MoCr8 (I4/mmm)

The starting structure is a calculated one from the Alexandria database (agm005548415).

How was it computed?
The geometry is from r2SCAN (our DFT code, 500 eV cutoff) under symmetry constraints. Single-point runs followed with the hybrid HSE06 (our DFT code). Values from PBEsol (our DFT code) and the machine-learned potential PET-OMat-S follow a separate relaxation.

Computing times, on virtual CPUs of a shared AMD EPYC server
Method | k-points | One run
r2SCAN (our DFT code) | 12×12×12 | 64 s on 2 CPUs
r2SCAN (VASP) | 12×12×12 | not given
PBEsol (our DFT code) | 12×12×12 | 66 s on 1 CPU
v2-sregTM (VASP) | 12×12×12 | not given
r2SCAN (our DFT code, second run) | 12×12×12 | 69 s on 1 CPU
HSE06 (our DFT code) | 11×11×11 | 87 s on 16 CPUs
PET-OMat-S | n/a | under 1 s on 1 CPU
One run is the wall time to compute the 9-atom cell from scratch, at fixed geometry with those k-points, plus any analysis of its bands, orbitals and charges, which differs between methods.

The properties listed below are for a state with no moment on Cr. HSE06 tends to make a metal's bands too wide and its moments too large, so a GGA is often nearer to measurement. The density of states is a broadened average over interpolated bands, and can be 20% or more from the value at the Fermi level itself. A review of the runs doubts the formation energy from r2SCAN (our DFT code), r2SCAN (our DFT code, second run) and HSE06 (our DFT code), as a missing or small moment may come from starting with too little spin, or none.

Where are the atoms?
Tetragonal, I4/mmm (No. 139), with a = 8.616 Å, c = 2.873 Å
Cr 8h (0.329, 0.329, 0), 8i (0, 0.337, 0)
Mo 2a (0, 0, 0)

What does the calculation predict?
Property | Method and value
Formation energy (eV/atom) | r2SCAN gives 0.274, PBEsol gives 0.042, PET-OMat-S gives 0.039
Volume per atom (Å³) | r2SCAN gives 11.85, PBEsol gives 11.66, PET-OMat-S gives 12.09
Bulk modulus (GPa) | PBEsol gives 279, PET-OMat-S gives 207
Density of states at E_F (states/eV per atom) | r2SCAN gives 0.61, HSE06 gives 0.42, PBEsol gives 0.69
Shear modulus (GPa) | PBEsol gives 128, PET-OMat-S gives 113
Debye temperature from elasticity (K) | PBEsol gives 582, PET-OMat-S gives 548
Highest phonon at Γ (cm⁻¹) | PBEsol gives 359, PET-OMat-S gives 343

It has no band gap in r2SCAN, and the states at the Fermi level are mainly Cr d. It has none in HSE06 either.

What is known of its stability?
At 0 K, PBEsol finds no imaginary vibration at the zone centre. In r2SCAN it is unstable against its elements.